Relaxed structures: Nb3Ru

One point defect at a time was put into Nb3Ru: Nb vacancy (next to 4 Nb and 4 Ru); Ru-on-Nb antisite (next to 4 Nb and 4 Ru); Ru vacancy. The perfect cell has 32 atoms. Its lattice was held, and the atoms relaxed.

Nb3Ru (P4/mmm), relaxed in r2SCAN+SOC:
{"group": "P4/mmm", "cell": {"a": 4.556, "c": 3.218}, "sites": [["Nb", "1a", 0, 0, 0], ["Nb", "2e", 0, 0.5, 0.5], ["Ru", "1c", 0.5, 0.5, 0]]}

A neutral Nb vacancy (next to 4 Nb and 4 Ru) in Nb3Ru (P4/mmm), 32-atom cell, relaxed in r2SCAN:
{"group": "Immm", "cell": {"a": 9.113, "b": 9.113, "c": 12.869}, "sites": [["Nb", "2a", 0, 0, 0], ["Nb", "2b", 0, 0.5, 0.5], ["Nb", "2d", 0, 0.5, 0], ["Nb", "4i", 0, 0, 0.2522], ["Nb", "4j", 0, 0.5, 0.25], ["Nb", "8k", 0.25, 0.25, 0.25], ["Nb", "8m", 0.2438, 0, 0.3769], ["Nb", "8m", 0.2497, 0, 0.126], ["Nb", "8n", 0.2435, 0.2503, 0.5], ["Ru", "8l", 0, 0.2508, 0.1236], ["Ru", "8l", 0, 0.2533, 0.3723]]}

A neutral Nb vacancy (next to 4 Nb and 4 Ru) in Nb3Ru (P4/mmm), 32-atom cell, relaxed in PBEsol:
{"group": "Immm", "cell": {"a": 9.042, "b": 9.042, "c": 12.775}, "sites": [["Nb", "2a", 0, 0, 0], ["Nb", "2b", 0, 0.5, 0.5], ["Nb", "2d", 0, 0.5, 0], ["Nb", "4i", 0, 0, 0.2521], ["Nb", "4j", 0, 0.5, 0.2498], ["Nb", "8k", 0.25, 0.25, 0.25], ["Nb", "8m", 0.2444, 0, 0.3768], ["Nb", "8m", 0.25, 0.5, 0.3741], ["Nb", "8n", 0.2439, 0.25, 0.5], ["Ru", "8l", 0, 0.2504, 0.1237], ["Ru", "8l", 0, 0.2526, 0.3731]]}

A neutral Ru-on-Nb antisite (next to 4 Nb and 4 Ru) in Nb3Ru (P4/mmm), 32-atom cell, relaxed in r2SCAN:
{"group": "Immm", "cell": {"a": 9.113, "b": 9.113, "c": 12.869}, "sites": [["Nb", "2a", 0, 0, 0], ["Nb", "2b", 0, 0.5, 0.5], ["Nb", "2d", 0, 0.5, 0], ["Nb", "4i", 0, 0, 0.2532], ["Nb", "4j", 0, 0.5, 0.2482], ["Nb", "8k", 0.25, 0.25, 0.25], ["Nb", "8m", 0.2454, 0, 0.3769], ["Nb", "8m", 0.2493, 0.5, 0.3744], ["Nb", "8n", 0.2462, 0.2487, 0.5], ["Ru", "2c", 0, 0, 0.5], ["Ru", "8l", 0, 0.2507, 0.1252], ["Ru", "8l", 0, 0.2531, 0.3737]]}

A neutral Ru-on-Nb antisite (next to 4 Nb and 4 Ru) in Nb3Ru (P4/mmm), 32-atom cell, relaxed in PBEsol:
{"group": "Immm", "cell": {"a": 9.042, "b": 9.042, "c": 12.775}, "sites": [["Nb", "2a", 0, 0, 0], ["Nb", "2b", 0, 0.5, 0.5], ["Nb", "2d", 0, 0.5, 0], ["Nb", "4i", 0, 0, 0.2531], ["Nb", "4j", 0, 0.5, 0.248], ["Nb", "8k", 0.25, 0.25, 0.25], ["Nb", "8m", 0.2461, 0, 0.3767], ["Nb", "8m", 0.2491, 0.5, 0.3744], ["Nb", "8n", 0.2462, 0.2486, 0.5], ["Ru", "2c", 0, 0, 0.5], ["Ru", "8l", 0, 0.2505, 0.1253], ["Ru", "8l", 0, 0.2529, 0.3738]]}

A neutral Ru vacancy in Nb3Ru (P4/mmm), 32-atom cell, relaxed in r2SCAN:
{"group": "I4/mmm", "cell": {"a": 9.113, "c": 12.869}, "sites": [["Nb", "8f", 0.25, 0.25, 0.25], ["Nb", "8h", 0.2497, 0.2497, 0.5], ["Nb", "16n", 0, 0.2445, 0.1241], ["Nb", "16n", 0, 0.2521, 0.375], ["Ru", "2b", 0, 0, 0.5], ["Ru", "4c", 0, 0.5, 0], ["Ru", "4d", 0, 0.5, 0.25], ["Ru", "4e", 0, 0, 0.2516]]}

A neutral Ru vacancy in Nb3Ru (P4/mmm), 32-atom cell, relaxed in PBEsol:
{"group": "I4/mmm", "cell": {"a": 9.042, "c": 12.775}, "sites": [["Nb", "8f", 0.25, 0.25, 0.25], ["Nb", "8h", 0.2498, 0.2498, 0.5], ["Nb", "16n", 0, 0.2448, 0.1242], ["Nb", "16n", 0, 0.2518, 0.3752], ["Ru", "2b", 0, 0, 0.5], ["Ru", "4c", 0, 0.5, 0], ["Ru", "4d", 0, 0.5, 0.25], ["Ru", "4e", 0, 0, 0.2518]]}

A neutral Ru vacancy in Nb3Ru (P4/mmm), 32-atom cell, relaxed in r2SCAN+SOC:
{"group": "I4/mmm", "cell": {"a": 9.113, "c": 12.873}, "sites": [["Nb", "8f", 0.25, 0.25, 0.25], ["Nb", "8h", 0.2498, 0.2498, 0.5], ["Nb", "16n", 0, 0.2445, 0.1241], ["Nb", "16n", 0, 0.2521, 0.375], ["Ru", "2b", 0, 0, 0.5], ["Ru", "4c", 0, 0.5, 0], ["Ru", "4d", 0, 0.5, 0.25], ["Ru", "4e", 0, 0, 0.2517]]}
